Relaxed structures: Sn5SiC4

Hydrostatic pressure was applied to Sn5SiC4. The atoms and the lattice relaxed at each pressure.

Sn5SiC4 (Cm), relaxed in r2SCAN (VASP):
{"group": "Cm", "cell": {"a": 10.425, "b": 3.54, "c": 9.899, "beta": 108.38}, "sites": [["C", "2a", 0.189, 0, 0.9562], ["C", "2a", 0.2265, 0, 0.8274], ["C", "2a", 0.3667, 0, 0.8234], ["C", "2a", 0.403, 0, 0.6947], ["Si", "2a", 0.1512, 0, 0.2808], ["Sn", "2a", 0.1117, 0.5, 0.6865], ["Sn", "2a", 0.267, 0.5, 0.116], ["Sn", "2a", 0.3198, 0.5, 0.5314], ["Sn", "2a", 0.4821, 0, 0.3597], ["Sn", "2a", 0.4832, 0.5, 0.974]]}

Sn5SiC4 (Cm), at 4 GPa, relaxed in r2SCAN (VASP):
{"group": "Cm", "cell": {"a": 10.349, "b": 3.472, "c": 9.726, "beta": 108.69}, "sites": [["C", "2a", 0.1875, 0, 0.9569], ["C", "2a", 0.2249, 0, 0.8259], ["C", "2a", 0.3667, 0, 0.8242], ["C", "2a", 0.4025, 0, 0.6933], ["Si", "2a", 0.1574, 0, 0.2864], ["Sn", "2a", 0.1105, 0.5, 0.6838], ["Sn", "2a", 0.2679, 0.5, 0.1175], ["Sn", "2a", 0.3183, 0.5, 0.5283], ["Sn", "2a", 0.482, 0, 0.3577], ["Sn", "2a", 0.4824, 0.5, 0.9761]]}

Sn5SiC4 (Cm), at 4 GPa, relaxed in PBEsol (VASP):
{"group": "Cm", "cell": {"a": 10.329, "b": 3.434, "c": 9.681, "beta": 108.82}, "sites": [["C", "2a", 0.1877, 0, 0.9571], ["C", "2a", 0.2257, 0, 0.8266], ["C", "2a", 0.3666, 0, 0.824], ["C", "2a", 0.4026, 0, 0.693], ["Si", "2a", 0.1578, 0, 0.2863], ["Sn", "2a", 0.1101, 0.5, 0.6826], ["Sn", "2a", 0.268, 0.5, 0.1183], ["Sn", "2a", 0.3183, 0.5, 0.5276], ["Sn", "2a", 0.4801, 0, 0.3568], ["Sn", "2a", 0.4831, 0.5, 0.9778]]}

Sn5SiC4 (Cm), at 8 GPa, relaxed in r2SCAN (VASP):
{"group": "Cm", "cell": {"a": 10.269, "b": 3.422, "c": 9.61, "beta": 108.88}, "sites": [["C", "2a", 0.1867, 0, 0.9573], ["C", "2a", 0.2242, 0, 0.825], ["C", "2a", 0.3673, 0, 0.8252], ["C", "2a", 0.4027, 0, 0.6926], ["Si", "2a", 0.1588, 0, 0.2876], ["Sn", "2a", 0.1103, 0.5, 0.6822], ["Sn", "2a", 0.2684, 0.5, 0.1184], ["Sn", "2a", 0.3178, 0.5, 0.527], ["Sn", "2a", 0.4815, 0, 0.3569], ["Sn", "2a", 0.4822, 0.5, 0.9778]]}

Sn5SiC4 (Cm), at 8 GPa, relaxed in PBEsol (VASP):
{"group": "Cm", "cell": {"a": 10.251, "b": 3.385, "c": 9.564, "beta": 108.92}, "sites": [["C", "2a", 0.1868, 0, 0.9574], ["C", "2a", 0.2251, 0, 0.8257], ["C", "2a", 0.3674, 0, 0.825], ["C", "2a", 0.4031, 0, 0.6924], ["Si", "2a", 0.1586, 0, 0.2871], ["Sn", "2a", 0.1101, 0.5, 0.6811], ["Sn", "2a", 0.2684, 0.5, 0.1192], ["Sn", "2a", 0.3179, 0.5, 0.5264], ["Sn", "2a", 0.4799, 0, 0.3562], ["Sn", "2a", 0.4828, 0.5, 0.9795]]}

Sn5SiC4 (Cm), at 16 GPa, relaxed in r2SCAN (VASP):
{"group": "Cm", "cell": {"a": 10.145, "b": 3.341, "c": 9.43, "beta": 109.07}, "sites": [["C", "2a", 0.1855, 0, 0.9575], ["C", "2a", 0.2236, 0, 0.824], ["C", "2a", 0.3684, 0, 0.8267], ["C", "2a", 0.4034, 0, 0.692], ["Si", "2a", 0.1597, 0, 0.2883], ["Sn", "2a", 0.1101, 0.5, 0.6797], ["Sn", "2a", 0.269, 0.5, 0.1199], ["Sn", "2a", 0.3173, 0.5, 0.5254], ["Sn", "2a", 0.4808, 0, 0.3558], ["Sn", "2a", 0.4822, 0.5, 0.9808]]}

Sn5SiC4 (Cm), at 16 GPa, relaxed in PBEsol (VASP):
{"group": "Cm", "cell": {"a": 10.13, "b": 3.304, "c": 9.385, "beta": 109.0}, "sites": [["C", "2a", 0.1852, 0, 0.9574], ["C", "2a", 0.2244, 0, 0.8246], ["C", "2a", 0.3685, 0, 0.8266], ["C", "2a", 0.4042, 0, 0.692], ["Si", "2a", 0.1592, 0, 0.288], ["Sn", "2a", 0.1102, 0.5, 0.6784], ["Sn", "2a", 0.2689, 0.5, 0.1205], ["Sn", "2a", 0.3175, 0.5, 0.5249], ["Sn", "2a", 0.4793, 0, 0.355], ["Sn", "2a", 0.4826, 0.5, 0.9826]]}
